EuPt3As (P4/nmm)

The starting structure is that of EuPt3P (P4/nmm), with P replaced by As.

VASP relaxed the atoms and the lattice in PBE+U, with PBE PAW potentials (As, Eu, Pt), a 520 eV cutoff, Gaussian smearing of 0.1 eV, U = 6 eV on Eu f and 5×5×5 k-points along the computed cell's own vectors. The spins are collinear and spin–orbit coupling is left out, so no moment has an orbital part. An atom's moment is the part within a sphere round it, so the atoms' moments needn't add up to the cell's. In a test, a search of spin orders like the one below ended with antiparallel spins for three in four known antiferromagnets, and with parallel ones for seven in eight ferromagnets.

Computing times, on virtual CPUs of a shared Intel Xeon server
Method | k-points | Work | Runs | Total CPU time
PBE+U (VASP) | 5×5×5 | 1 cell of 10 atoms, relaxed | 6 | 23 h
A total includes any relaxation, mostly from another method's geometry, and further runs for band edges, spin states, other properties or references, whose cells and meshes can differ.

The PBE+U formation energy is against the pure elements, each relaxed by the same method, and has no fitted corrections. In a test on known compounds, such values lay typically 0.05 eV per atom from measured enthalpies, and over 0.18 in one case of ten. It doesn't show whether the crystal is stable against other compounds.

Net spin moment of the 10-atom cell: PBE+U gives 13.91 μB
Formation energy: PBE+U gives −0.713 eV/atom
Volume: PBE+U gives 19.62 Å³ per atom

In PBE+U the state given has parallel spins, and no gap or one of under 0.1 eV. Its spins started with sizes of 7 μB on Eu. The crystal was first relaxed from a start with parallel spins, and two other patterns of signs were then tried at that geometry. The first state is the one given. The nearest other had antiparallel spins that cancel, and lay within 1 meV per atom of Eu of it, above or below. So small a difference leaves the true order open. The relaxation kept the symmetry of the atoms and their starting spins. Any distortions of under 0.02 Å were then averaged out.

The crystal is tetragonal (P4/nmm). Its 10-atom cell in extended XYZ format, in Å:
10
Lattice="5.88 0 0 0 5.88 0 0 0 5.6743" pbc="T T T"
As 0 2.94 4.228
As 2.94 0 1.446
Eu 0 0 0
Eu 2.94 2.94 0
Pt 0 2.94 0.926
Pt 2.94 0 4.748
Pt 1.47 1.47 2.837
Pt 1.47 4.41 2.837
Pt 4.41 4.41 2.837
Pt 4.41 1.47 2.837

Spin moments in μB, in the same order of atoms:
PBE+U: −0.02 −0.02 6.70 6.70 −0.03 −0.03 −0.02 −0.02 −0.02 −0.02